Relaxed structures: BaNi2Sn2O7

In BaNi2Sn2O7, every Sn atom was replaced by Si, Ti, Ge or Pb. Each began in the structure of BaNi2Sn2O7, and the atoms and the lattice relaxed within its symmetry.

BaNi2Sn2O7 (I4/mmm), spin-polarized, not the ground state, relaxed in r2SCAN+rVV10 (our DFT code):
{"group": "I4/mmm", "cell": {"a": 4.139, "c": 16.921}, "sites": [["Ba", "2a", 0, 0, 0], ["Ni", "4d", 0, 0.5, 0.25], ["O", "2b", 0, 0, 0.5], ["O", "4e", 0, 0, 0.2608], ["O", "8g", 0, 0.5, 0.1234], ["Sn", "4e", 0, 0, 0.3808]]}

BaNi2Sn2O7 (I4/mmm), spin-polarized, not the ground state, relaxed in HISS (our DFT code):
{"group": "I4/mmm", "cell": {"a": 4.117, "c": 16.939}, "sites": [["Ba", "2a", 0, 0, 0], ["Ni", "4d", 0, 0.5, 0.25], ["O", "2b", 0, 0, 0.5], ["O", "4e", 0, 0, 0.2627], ["O", "8g", 0, 0.5, 0.1229], ["Sn", "4e", 0, 0, 0.3817]]}

BaNi2Sn2O7 (I4/mmm), spin-polarized, not the ground state, relaxed in LDA (SIESTA) (doubtful):
{"group": "I4/mmm", "cell": {"a": 4.12, "c": 16.748}, "sites": [["Ba", "2a", 0, 0, 0], ["Ni", "4d", 0, 0.5, 0.25], ["O", "2b", 0, 0, 0.5], ["O", "4e", 0, 0, 0.2568], ["O", "8g", 0, 0.5, 0.1252], ["Sn", "4e", 0, 0, 0.3792]]}

BaNi2Si2O7 (I4/mmm), spin-polarized, not the ground state, unstable to distortion according to a learned potential, relaxed in PBEsol (our DFT code):
{"group": "I4/mmm", "cell": {"a": 3.876, "c": 15.666}, "sites": [["Ba", "2a", 0, 0, 0], ["Ni", "4d", 0, 0.5, 0.25], ["O", "2b", 0, 0, 0.5], ["O", "4e", 0, 0, 0.2774], ["O", "8g", 0, 0.5, 0.1184], ["Si", "4e", 0, 0, 0.3876]]}

BaNi2Si2O7 (I4/mmm), spin-polarized, not the ground state, unstable to distortion according to a learned potential, relaxed in r2SCAN+rVV10 (our DFT code):
{"group": "I4/mmm", "cell": {"a": 3.887, "c": 15.62}, "sites": [["Ba", "2a", 0, 0, 0], ["Ni", "4d", 0, 0.5, 0.25], ["O", "2b", 0, 0, 0.5], ["O", "4e", 0, 0, 0.2774], ["O", "8g", 0, 0.5, 0.1185], ["Si", "4e", 0, 0, 0.3875]]}

BaNi2Si2O7 (I4/mmm), spin-polarized, not the ground state, unstable to distortion according to a learned potential, relaxed in HSE06 (our DFT code):
{"group": "I4/mmm", "cell": {"a": 3.895, "c": 15.601}, "sites": [["Ba", "2a", 0, 0, 0], ["Ni", "4d", 0, 0.5, 0.25], ["O", "2b", 0, 0, 0.5], ["O", "4e", 0, 0, 0.2779], ["O", "8g", 0, 0.5, 0.1182], ["Si", "4e", 0, 0, 0.3879]]}

BaNi2Si2O7 (I4/mmm), spin-polarized, not the ground state, unstable to distortion according to a learned potential, relaxed in HISS (our DFT code):
{"group": "I4/mmm", "cell": {"a": 3.878, "c": 15.554}, "sites": [["Ba", "2a", 0, 0, 0], ["Ni", "4d", 0, 0.5, 0.25], ["O", "2b", 0, 0, 0.5], ["O", "4e", 0, 0, 0.2782], ["O", "8g", 0, 0.5, 0.1181], ["Si", "4e", 0, 0, 0.3879]]}

BaNi2Ti2O7 (I4/mmm), spin-polarized, not the ground state, unstable to distortion according to a learned potential, relaxed in PBEsol (our DFT code):
{"group": "I4/mmm", "cell": {"a": 3.997, "c": 16.326}, "sites": [["Ba", "2a", 0, 0, 0], ["Ni", "4d", 0, 0.5, 0.25], ["O", "2b", 0, 0, 0.5], ["O", "4e", 0, 0, 0.2608], ["O", "8g", 0, 0.5, 0.1208], ["Ti", "4e", 0, 0, 0.3807]]}

BaNi2Ti2O7 (I4/mmm), spin-polarized, not the ground state, unstable to distortion according to a learned potential, relaxed in r2SCAN+rVV10 (our DFT code):
{"group": "I4/mmm", "cell": {"a": 4.015, "c": 16.435}, "sites": [["Ba", "2a", 0, 0, 0], ["Ni", "4d", 0, 0.5, 0.25], ["O", "2b", 0, 0, 0.5], ["O", "4e", 0, 0, 0.2631], ["O", "8g", 0, 0.5, 0.121], ["Ti", "4e", 0, 0, 0.3815]]}

BaNi2Ti2O7 (I4/mmm), spin-polarized, not the ground state, unstable to distortion according to a learned potential, relaxed in HSE06 (our DFT code):
{"group": "I4/mmm", "cell": {"a": 4.013, "c": 16.545}, "sites": [["Ba", "2a", 0, 0, 0], ["Ni", "4d", 0, 0.5, 0.25], ["O", "2b", 0, 0, 0.5], ["O", "4e", 0, 0, 0.2656], ["O", "8g", 0, 0.5, 0.1204], ["Ti", "4e", 0, 0, 0.3826]]}

BaNi2Ti2O7 (I4/mmm), spin-polarized, not the ground state, unstable to distortion according to a learned potential, relaxed in HISS (our DFT code):
{"group": "I4/mmm", "cell": {"a": 3.997, "c": 16.514}, "sites": [["Ba", "2a", 0, 0, 0], ["Ni", "4d", 0, 0.5, 0.25], ["O", "2b", 0, 0, 0.5], ["O", "4e", 0, 0, 0.2661], ["O", "8g", 0, 0.5, 0.1204], ["Ti", "4e", 0, 0, 0.3829]]}

BaNi2Ge2O7 (I4/mmm), spin-polarized, not the ground state, relaxed in PBEsol (our DFT code):
{"group": "I4/mmm", "cell": {"a": 3.98, "c": 16.13}, "sites": [["Ba", "2a", 0, 0, 0], ["Ge", "4e", 0, 0, 0.384], ["Ni", "4d", 0, 0.5, 0.25], ["O", "2b", 0, 0, 0.5], ["O", "4e", 0, 0, 0.2682], ["O", "8g", 0, 0.5, 0.1222]]}

BaNi2Ge2O7 (I4/mmm), spin-polarized, not the ground state, relaxed in r2SCAN+rVV10 (our DFT code):
{"group": "I4/mmm", "cell": {"a": 3.981, "c": 16.082}, "sites": [["Ba", "2a", 0, 0, 0], ["Ge", "4e", 0, 0, 0.3845], ["Ni", "4d", 0, 0.5, 0.25], ["O", "2b", 0, 0, 0.5], ["O", "4e", 0, 0, 0.2699], ["O", "8g", 0, 0.5, 0.1214]]}

BaNi2Ge2O7 (I4/mmm), spin-polarized, not the ground state, relaxed in HSE06 (our DFT code):
{"group": "I4/mmm", "cell": {"a": 3.989, "c": 16.097}, "sites": [["Ba", "2a", 0, 0, 0], ["Ge", "4e", 0, 0, 0.3849], ["Ni", "4d", 0, 0.5, 0.25], ["O", "2b", 0, 0, 0.5], ["O", "4e", 0, 0, 0.2708], ["O", "8g", 0, 0.5, 0.1209]]}

BaNi2Ge2O7 (I4/mmm), spin-polarized, not the ground state, relaxed in HISS (our DFT code):
{"group": "I4/mmm", "cell": {"a": 3.965, "c": 16.035}, "sites": [["Ba", "2a", 0, 0, 0], ["Ge", "4e", 0, 0, 0.3851], ["Ni", "4d", 0, 0.5, 0.25], ["O", "2b", 0, 0, 0.5], ["O", "4e", 0, 0, 0.2715], ["O", "8g", 0, 0.5, 0.1206]]}

BaNi2Pb2O7 (I4/mmm), spin-polarized, not the ground state, unstable to distortion according to a learned potential, relaxed in PBEsol (our DFT code):
{"group": "I4/mmm", "cell": {"a": 4.3, "c": 17.278}, "sites": [["Ba", "2a", 0, 0, 0], ["Ni", "4d", 0, 0.5, 0.25], ["O", "2b", 0, 0, 0.5], ["O", "4e", 0, 0, 0.2522], ["O", "8g", 0, 0.5, 0.1312], ["Pb", "4e", 0, 0, 0.377]]}

BaNi2Pb2O7 (I4/mmm), spin-polarized, not the ground state, unstable to distortion according to a learned potential, relaxed in r2SCAN+rVV10 (our DFT code):
{"group": "I4/mmm", "cell": {"a": 4.283, "c": 17.275}, "sites": [["Ba", "2a", 0, 0, 0], ["Ni", "4d", 0, 0.5, 0.25], ["O", "2b", 0, 0, 0.5], ["O", "4e", 0, 0, 0.2546], ["O", "8g", 0, 0.5, 0.1276], ["Pb", "4e", 0, 0, 0.3782]]}

BaNi2Pb2O7 (I4/mmm), spin-polarized, not the ground state, unstable to distortion according to a learned potential, relaxed in HSE06 (our DFT code):
{"group": "I4/mmm", "cell": {"a": 4.283, "c": 17.324}, "sites": [["Ba", "2a", 0, 0, 0], ["Ni", "4d", 0, 0.5, 0.25], ["O", "2b", 0, 0, 0.5], ["O", "4e", 0, 0, 0.257], ["O", "8g", 0, 0.5, 0.1266], ["Pb", "4e", 0, 0, 0.379]]}

BaNi2Pb2O7 (I4/mmm), spin-polarized, not the ground state, unstable to distortion according to a learned potential, relaxed in HISS (our DFT code):
{"group": "I4/mmm", "cell": {"a": 4.247, "c": 17.256}, "sites": [["Ba", "2a", 0, 0, 0], ["Ni", "4d", 0, 0.5, 0.25], ["O", "2b", 0, 0, 0.5], ["O", "4e", 0, 0, 0.258], ["O", "8g", 0, 0.5, 0.1259], ["Pb", "4e", 0, 0, 0.3795]]}

BaNi2Pb2O7 (I4/mmm), held on the lattice of BaNi2Sn2O7, spin-polarized, relaxed in r2SCAN (our DFT code):
{"group": "I4/mmm", "cell": {"a": 4.15, "c": 16.987}, "sites": [["Ba", "2a", 0, 0, 0], ["Ni", "4d", 0, 0.5, 0.25], ["O", "2b", 0, 0, 0.5], ["O", "4e", 0, 0, 0.2525], ["O", "8g", 0, 0.5, 0.126], ["Pb", "4e", 0, 0, 0.3782]]}

BaNi2Pb2O7 (I4/mmm), held on the lattice of BaNi2Sn2O7, spin-polarized, relaxed in PBEsol (our DFT code):
{"group": "I4/mmm", "cell": {"a": 4.138, "c": 16.928}, "sites": [["Ba", "2a", 0, 0, 0], ["Ni", "4d", 0, 0.5, 0.25], ["O", "2b", 0, 0, 0.5], ["O", "4e", 0, 0, 0.25], ["O", "8g", 0, 0.5, 0.1272], ["Pb", "4e", 0, 0, 0.3775]]}

BaNi2Pb2O7 (I4/mmm), held on the lattice of BaNi2Sn2O7, spin-polarized, relaxed in r2SCAN+rVV10 (our DFT code):
{"group": "I4/mmm", "cell": {"a": 4.139, "c": 16.922}, "sites": [["Ba", "2a", 0, 0, 0], ["Ni", "4d", 0, 0.5, 0.25], ["O", "2b", 0, 0, 0.5], ["O", "4e", 0, 0, 0.2519], ["O", "8g", 0, 0.5, 0.1258], ["Pb", "4e", 0, 0, 0.378]]}

BaNi2Pb2O7 (I4/mmm), held on the lattice of BaNi2Sn2O7, spin-polarized, relaxed in HSE06 (our DFT code):
{"group": "I4/mmm", "cell": {"a": 4.145, "c": 16.991}, "sites": [["Ba", "2a", 0, 0, 0], ["Ni", "4d", 0, 0.5, 0.25], ["O", "2b", 0, 0, 0.5], ["O", "4e", 0, 0, 0.2544], ["O", "8g", 0, 0.5, 0.1252], ["Pb", "4e", 0, 0, 0.3788]]}

BaNi2Pb2O7 (I4/mmm), held on the lattice of BaNi2Sn2O7, spin-polarized, relaxed in HISS (our DFT code):
{"group": "I4/mmm", "cell": {"a": 4.117, "c": 16.937}, "sites": [["Ba", "2a", 0, 0, 0], ["Ni", "4d", 0, 0.5, 0.25], ["O", "2b", 0, 0, 0.5], ["O", "4e", 0, 0, 0.2553], ["O", "8g", 0, 0.5, 0.1248], ["Pb", "4e", 0, 0, 0.3792]]}
